Relaxed structures: CaPd2SiP

A uniaxial stress strained CaPd2SiP along [100]. Positive strain is tensile. The atoms and the rest of the lattice relaxed, so that the only stress is the imposed one.

CaPd2SiP (I4mm), -1% uniaxial strain along [100], relaxed in r2SCAN (VASP):
{"group": "Imm2", "cell": {"a": 4.097, "b": 4.142, "c": 9.954}, "sites": [["Ca", "2a", 0, 0, 0.9985], ["P", "2a", 0, 0, 0.3941], ["Pd", "2b", 0, 0.5, 0.2502], ["Pd", "2b", 0, 0.5, 0.7488], ["Si", "2a", 0, 0, 0.6183]]}

CaPd2SiP (I4mm), -1% uniaxial strain along [100], relaxed in PBEsol (VASP):
{"group": "Imm2", "cell": {"a": 4.07, "b": 4.113, "c": 9.864}, "sites": [["Ca", "2a", 0, 0, 0.9988], ["P", "2a", 0, 0, 0.3912], ["Pd", "2b", 0, 0.5, 0.2517], ["Pd", "2b", 0, 0.5, 0.7501], ["Si", "2a", 0, 0, 0.6182]]}

CaPd2SiP (I4mm), -0.5% uniaxial strain along [100], relaxed in r2SCAN (VASP):
{"group": "Imm2", "cell": {"a": 4.117, "b": 4.14, "c": 9.931}, "sites": [["Ca", "2a", 0, 0, 0.9986], ["P", "2a", 0, 0, 0.3937], ["Pd", "2b", 0, 0.5, 0.2499], ["Pd", "2b", 0, 0.5, 0.7492], ["Si", "2a", 0, 0, 0.6185]]}

CaPd2SiP (I4mm), -0.5% uniaxial strain along [100], relaxed in PBEsol (VASP):
{"group": "Imm2", "cell": {"a": 4.09, "b": 4.112, "c": 9.839}, "sites": [["Ca", "2a", 0, 0, 0.999], ["P", "2a", 0, 0, 0.3907], ["Pd", "2b", 0, 0.5, 0.2513], ["Pd", "2b", 0, 0.5, 0.7506], ["Si", "2a", 0, 0, 0.6184]]}

CaPd2SiP (I4mm), +0.5% uniaxial strain along [100], relaxed in r2SCAN (VASP):
{"group": "Imm2", "cell": {"a": 4.136, "b": 4.159, "c": 9.886}, "sites": [["Ca", "2a", 0, 0, 0.0012], ["P", "2a", 0, 0, 0.6071], ["Pd", "2b", 0, 0.5, 0.2506], ["Pd", "2b", 0, 0.5, 0.75], ["Si", "2a", 0, 0, 0.3811]]}

CaPd2SiP (I4mm), +0.5% uniaxial strain along [100], relaxed in PBEsol (VASP):
{"group": "Imm2", "cell": {"a": 4.111, "b": 4.132, "c": 9.79}, "sites": [["Ca", "2a", 0, 0, 0.0008], ["P", "2a", 0, 0, 0.6102], ["Pd", "2b", 0, 0.5, 0.2493], ["Pd", "2b", 0, 0.5, 0.7486], ["Si", "2a", 0, 0, 0.3811]]}

CaPd2SiP (I4mm), +1% uniaxial strain along [100], relaxed in r2SCAN (VASP):
{"group": "Imm2", "cell": {"a": 4.135, "b": 4.179, "c": 9.863}, "sites": [["Ca", "2a", 0, 0, 0.0011], ["P", "2a", 0, 0, 0.6075], ["Pd", "2b", 0, 0.5, 0.2508], ["Pd", "2b", 0, 0.5, 0.7497], ["Si", "2a", 0, 0, 0.3808]]}

CaPd2SiP (I4mm), +1% uniaxial strain along [100], relaxed in PBEsol (VASP):
{"group": "Imm2", "cell": {"a": 4.111, "b": 4.152, "c": 9.764}, "sites": [["Ca", "2a", 0, 0, 0.0007], ["P", "2a", 0, 0, 0.6107], ["Pd", "2b", 0, 0.5, 0.2495], ["Pd", "2b", 0, 0.5, 0.7483], ["Si", "2a", 0, 0, 0.3808]]}

CaPd2SiP (I4mm), +1% uniaxial strain along [100], other dimensions held, relaxed in r2SCAN (VASP):
{"group": "Imm2", "cell": {"a": 4.138, "b": 4.179, "c": 9.908}, "sites": [["Ca", "2a", 0, 0, 0.0012], ["P", "2a", 0, 0, 0.6071], ["Pd", "2b", 0, 0.5, 0.251], ["Pd", "2b", 0, 0.5, 0.7499], ["Si", "2a", 0, 0, 0.3809]]}

CaPd2SiP (I4mm), +1% uniaxial strain along [100], other dimensions held, relaxed in PBEsol (VASP):
{"group": "Imm2", "cell": {"a": 4.111, "b": 4.152, "c": 9.815}, "sites": [["Ca", "2a", 0, 0, 0.0009], ["P", "2a", 0, 0, 0.6103], ["Pd", "2b", 0, 0.5, 0.2497], ["Pd", "2b", 0, 0.5, 0.7484], ["Si", "2a", 0, 0, 0.3809]]}
